Relaxed structures: In2TeS

In In2TeS, every In atom was replaced by Al, Ga or Pb. Each began in the structure of In2TeS, and the atoms and the lattice relaxed within its symmetry.

In2TeS (R-3m), unstable to distortion according to a learned potential, relaxed in r2SCAN (VASP):
{"group": "R-3m", "cell": {"a": 4.217, "c": 20.418}, "sites": [["In", "6c", 0, 0, 0.2584], ["S", "3a", 0, 0, 0], ["Te", "3b", 0, 0, 0.5]]}

Al2TeS (R-3m), unstable to distortion according to a learned potential, relaxed in PBEsol (VASP):
{"group": "R-3m", "cell": {"a": 3.94, "c": 18.184}, "sites": [["Al", "6c", 0, 0, 0.2613], ["S", "3a", 0, 0, 0], ["Te", "3b", 0, 0, 0.5]]}

Ga2TeS (R-3m), unstable to distortion according to a learned potential, relaxed in r2SCAN (VASP):
{"group": "R-3m", "cell": {"a": 3.931, "c": 19.195}, "sites": [["Ga", "6c", 0, 0, 0.2581], ["S", "3a", 0, 0, 0], ["Te", "3b", 0, 0, 0.5]]}

Pb2TeS (R-3m), held on the lattice of In2TeS, relaxed in r2SCAN (VASP):
{"group": "R-3m", "cell": {"a": 4.217, "c": 20.42}, "sites": [["Pb", "6c", 0, 0, 0.2592], ["S", "3a", 0, 0, 0], ["Te", "3b", 0, 0, 0.5]]}
